Relaxed structures: LaZn2In

In LaZn2In, one In atom in 8 was replaced by Ge or Cd. All runs used one cell of 32 atoms, in which the atoms and the lattice relaxed.

LaZn2In (Pmma), relaxed in BEEF-vdW (VASP):
{"group": "Pmma", "cell": {"a": 5.425, "b": 4.383, "c": 7.845}, "sites": [["In", "2f", 0.25, 0.5, 0.6462], ["La", "2e", 0.25, 0, 0.2982], ["Zn", "2b", 0, 0.5, 0], ["Zn", "2e", 0.25, 0, 0.9003]]}

LaZn2In (Pmma), relaxed in r2SCAN+SOC (our DFT code):
{"group": "Pmma", "cell": {"a": 5.382, "b": 4.274, "c": 7.748}, "sites": [["In", "2f", 0.25, 0.5, 0.6615], ["La", "2e", 0.25, 0, 0.3048], ["Zn", "2b", 0, 0.5, 0], ["Zn", "2e", 0.25, 0, 0.9056]]}

LaZn2In (Pmma), relaxed in HSE06 (our DFT code):
{"group": "Pmma", "cell": {"a": 5.389, "b": 4.34, "c": 7.753}, "sites": [["In", "2f", 0.25, 0.5, 0.6542], ["La", "2e", 0.25, 0, 0.3031], ["Zn", "2b", 0, 0.5, 0], ["Zn", "2e", 0.25, 0, 0.9019]]}

Ge substituting for In in LaZn2In (Pmma), 1 in 8, relaxed in r2SCAN (our DFT code):
{"group": "Fmm2", "cell": {"a": 10.733, "b": 16.976, "c": 15.508}, "sites": [["Ge", "4a", 0, 0, 0.8456], ["In", "4a", 0, 0, 0.3301], ["In", "8b", 0.25, 0.25, 0.1683], ["In", "8c", 0, 0.2478, 0.331], ["In", "8d", 0.2475, 0, 0.1662], ["La", "8c", 0, 0.1211, 0.6561], ["La", "8c", 0, 0.126, 0.1533], ["La", "16e", 0.2427, 0.1211, 0.8453], ["Zn", "8c", 0, 0.1251, 0.453], ["Zn", "8c", 0, 0.1251, 0.954], ["Zn", "8d", 0.1246, 0, 0.0019], ["Zn", "8d", 0.1252, 0, 0.498], ["Zn", "16e", 0.1254, 0.2496, 0.4991], ["Zn", "16e", 0.2491, 0.1253, 0.5458]]}

Ge substituting for In in LaZn2In (Pmma), 1 in 8, relaxed in PBEsol (our DFT code):
{"group": "Fmm2", "cell": {"a": 10.541, "b": 16.943, "c": 15.279}, "sites": [["Ge", "4a", 0, 0, 0.8398], ["In", "4a", 0, 0, 0.3258], ["In", "8b", 0.25, 0.25, 0.1733], ["In", "8c", 0, 0.2478, 0.3267], ["In", "8d", 0.246, 0, 0.1699], ["La", "8c", 0, 0.1208, 0.6558], ["La", "8c", 0, 0.126, 0.1514], ["La", "16e", 0.2432, 0.121, 0.8466], ["Zn", "8c", 0, 0.1251, 0.4521], ["Zn", "8c", 0, 0.1252, 0.9527], ["Zn", "8d", 0.1249, 0, 0.4984], ["Zn", "8d", 0.1251, 0, 0.0005], ["Zn", "16e", 0.1254, 0.2496, 0.4994], ["Zn", "16e", 0.2485, 0.1254, 0.5472]]}

Ge substituting for In in LaZn2In (Pmma), 1 in 8, relaxed in BEEF-vdW (VASP):
{"group": "Fmm2", "cell": {"a": 10.817, "b": 17.459, "c": 15.635}, "sites": [["Ge", "4a", 0, 0, 0.8354], ["In", "4a", 0, 0, 0.3222], ["In", "8b", 0.25, 0.25, 0.1778], ["In", "8c", 0, 0.2485, 0.3227], ["In", "8d", 0.2457, 0, 0.1734], ["La", "8c", 0, 0.1203, 0.6533], ["La", "8c", 0, 0.1261, 0.1491], ["La", "16e", 0.2439, 0.1207, 0.8489], ["Zn", "8c", 0, 0.125, 0.951], ["Zn", "8c", 0, 0.1254, 0.45], ["Zn", "8d", 0.1248, 0, 0.4985], ["Zn", "8d", 0.125, 0, 0.0003], ["Zn", "16e", 0.1253, 0.2496, 0.4996], ["Zn", "16e", 0.2489, 0.1254, 0.549]]}

Ge substituting for In in LaZn2In (Pmma), 1 in 8, relaxed in r2SCAN+SOC (our DFT code):
{"group": "Fmm2", "cell": {"a": 10.732, "b": 16.976, "c": 15.502}, "sites": [["Ge", "4a", 0, 0, 0.8453], ["In", "4a", 0, 0, 0.3303], ["In", "8b", 0.25, 0.25, 0.1681], ["In", "8c", 0, 0.2479, 0.3312], ["In", "8d", 0.2478, 0, 0.1662], ["La", "8c", 0, 0.1213, 0.656], ["La", "8c", 0, 0.126, 0.1536], ["La", "16e", 0.2427, 0.1211, 0.8452], ["Zn", "8c", 0, 0.125, 0.4528], ["Zn", "8c", 0, 0.1251, 0.9541], ["Zn", "8d", 0.1246, 0, 0.0018], ["Zn", "8d", 0.1252, 0, 0.4981], ["Zn", "16e", 0.1254, 0.2495, 0.4992], ["Zn", "16e", 0.2492, 0.1253, 0.5458]]}

Ge substituting for In in LaZn2In (Pmma), 1 in 8, relaxed in HSE06 (our DFT code):
{"group": "Fmm2", "cell": {"a": 10.772, "b": 17.23, "c": 15.485}, "sites": [["Ge", "4a", 0, 0, 0.8419], ["In", "4a", 0, 0, 0.3265], ["In", "8b", 0.25, 0.25, 0.1722], ["In", "8c", 0, 0.2484, 0.3275], ["In", "8d", 0.246, 0, 0.169], ["La", "8c", 0, 0.1205, 0.6558], ["La", "8c", 0, 0.1262, 0.1522], ["La", "16e", 0.2433, 0.121, 0.8462], ["Zn", "8c", 0, 0.1252, 0.952], ["Zn", "8c", 0, 0.1252, 0.4508], ["Zn", "8d", 0.1249, 0, 0.4982], ["Zn", "8d", 0.1252, 0, 0.001], ["Zn", "16e", 0.1254, 0.2495, 0.4994], ["Zn", "16e", 0.249, 0.1254, 0.5479]]}

Cd substituting for In in LaZn2In (Pmma), 1 in 8, relaxed in r2SCAN (our DFT code):
{"group": "Fmm2", "cell": {"a": 10.745, "b": 17.108, "c": 15.48}, "sites": [["Cd", "4a", 0, 0, 0.8274], ["In", "4a", 0, 0, 0.3294], ["In", "8b", 0.25, 0.25, 0.1698], ["In", "8c", 0, 0.2491, 0.8305], ["In", "8d", 0.2478, 0, 0.6721], ["La", "8c", 0, 0.1249, 0.1515], ["La", "8c", 0, 0.1252, 0.6519], ["La", "16e", 0.2488, 0.1255, 0.3483], ["Zn", "8c", 0, 0.1239, 0.9509], ["Zn", "8c", 0, 0.1249, 0.4526], ["Zn", "8d", 0.1244, 0, 0], ["Zn", "8d", 0.1256, 0, 0.4997], ["Zn", "16e", 0.1248, 0.2496, 0.0003], ["Zn", "16e", 0.2498, 0.1246, 0.5477]]}

Cd substituting for In in LaZn2In (Pmma), 1 in 8, relaxed in PBEsol (our DFT code):
{"group": "Fmm2", "cell": {"a": 10.56, "b": 17.036, "c": 15.278}, "sites": [["Cd", "4a", 0, 0, 0.8245], ["In", "4a", 0, 0, 0.3257], ["In", "8b", 0.25, 0.25, 0.1734], ["In", "8c", 0, 0.2493, 0.8269], ["In", "8d", 0.2481, 0, 0.6756], ["La", "8c", 0, 0.125, 0.1507], ["La", "8c", 0, 0.125, 0.6516], ["La", "16e", 0.2489, 0.1255, 0.349], ["Zn", "8c", 0, 0.124, 0.9497], ["Zn", "8c", 0, 0.125, 0.4519], ["Zn", "8d", 0.1244, 0, 0], ["Zn", "8d", 0.1255, 0, 0.4995], ["Zn", "16e", 0.1248, 0.2496, 0.0002], ["Zn", "16e", 0.2497, 0.1246, 0.5486]]}

Cd substituting for In in LaZn2In (Pmma), 1 in 8, relaxed in BEEF-vdW (VASP):
{"group": "Fmm2", "cell": {"a": 10.855, "b": 17.502, "c": 15.682}, "sites": [["Cd", "4a", 0, 0, 0.8209], ["In", "4a", 0, 0, 0.3221], ["In", "8b", 0.25, 0.25, 0.1764], ["In", "8c", 0, 0.2492, 0.8237], ["In", "8d", 0.2486, 0, 0.6791], ["La", "8c", 0, 0.125, 0.6494], ["La", "8c", 0, 0.1254, 0.1487], ["La", "16e", 0.2488, 0.126, 0.351], ["Zn", "8c", 0, 0.1238, 0.9482], ["Zn", "8c", 0, 0.1249, 0.4504], ["Zn", "8d", 0.1246, 0, 0.0003], ["Zn", "8d", 0.1254, 0, 0.4994], ["Zn", "16e", 0.1248, 0.2497, 0.0002], ["Zn", "16e", 0.2497, 0.1246, 0.5502]]}

Cd substituting for In in LaZn2In (Pmma), 1 in 8, relaxed in r2SCAN+SOC (our DFT code):
{"group": "Fmm2", "cell": {"a": 10.743, "b": 17.103, "c": 15.474}, "sites": [["Cd", "4a", 0, 0, 0.8274], ["In", "4a", 0, 0, 0.3294], ["In", "8b", 0.25, 0.25, 0.1698], ["In", "8c", 0, 0.249, 0.8306], ["In", "8d", 0.2479, 0, 0.6721], ["La", "8c", 0, 0.1249, 0.1516], ["La", "8c", 0, 0.1253, 0.6519], ["La", "16e", 0.2488, 0.1256, 0.3482], ["Zn", "8c", 0, 0.1239, 0.9509], ["Zn", "8c", 0, 0.1249, 0.4526], ["Zn", "8d", 0.1245, 0, 0.9998], ["Zn", "8d", 0.1255, 0, 0.4997], ["Zn", "16e", 0.1248, 0.2496, 0.0003], ["Zn", "16e", 0.2498, 0.1246, 0.5477]]}

Cd substituting for In in LaZn2In (Pmma), 1 in 8, relaxed in HSE06 (our DFT code):
{"group": "Fmm2", "cell": {"a": 10.768, "b": 17.363, "c": 15.482}, "sites": [["Cd", "4a", 0, 0, 0.8244], ["In", "4a", 0, 0, 0.326], ["In", "8b", 0.25, 0.25, 0.1727], ["In", "8c", 0, 0.2491, 0.8276], ["In", "8d", 0.2478, 0, 0.6754], ["La", "8c", 0, 0.1251, 0.1511], ["La", "8c", 0, 0.1253, 0.6514], ["La", "16e", 0.2486, 0.1258, 0.3487], ["Zn", "8c", 0, 0.1239, 0.9492], ["Zn", "8c", 0, 0.1248, 0.4511], ["Zn", "8d", 0.1244, 0, 0.0001], ["Zn", "8d", 0.1256, 0, 0.4995], ["Zn", "16e", 0.1248, 0.2496, 0.0002], ["Zn", "16e", 0.2498, 0.1245, 0.5493]]}
